Relaxed structures: SiO2

Hydrostatic pressure was applied to SiO2. The atoms and the lattice relaxed at each pressure.

SiO2 (P43212), at 2.5 GPa, relaxed in PBEsol (GPAW) (doubtful):
{"group": "P4_32_12", "cell": {"a": 4.82, "c": 6.588}, "sites": [["O", "8b", 0.1503, 0.7712, 0.5479], ["Si", "4a", 0.1776, 0.1776, 0]]}

SiO2 (P43212), at 5 GPa, relaxed in PBEsol (GPAW) (doubtful):
{"group": "P4_32_12", "cell": {"a": 4.713, "c": 6.367}, "sites": [["O", "8b", 0.1692, 0.7757, 0.5385], ["Si", "4a", 0.1676, 0.1676, 0]]}

SiO2 (P43212), at 7.5 GPa, relaxed in PBEsol (GPAW):
{"group": "P4_32_12", "cell": {"a": 4.642, "c": 6.22}, "sites": [["O", "8b", 0.1811, 0.7783, 0.5325], ["Si", "4a", 0.1612, 0.1612, 0]]}

SiO2 (P43212), at 10 GPa, relaxed in PBEsol (GPAW):
{"group": "P4_32_12", "cell": {"a": 4.587, "c": 6.115}, "sites": [["O", "8b", 0.1897, 0.7799, 0.5282], ["Si", "4a", 0.1567, 0.1567, 0]]}
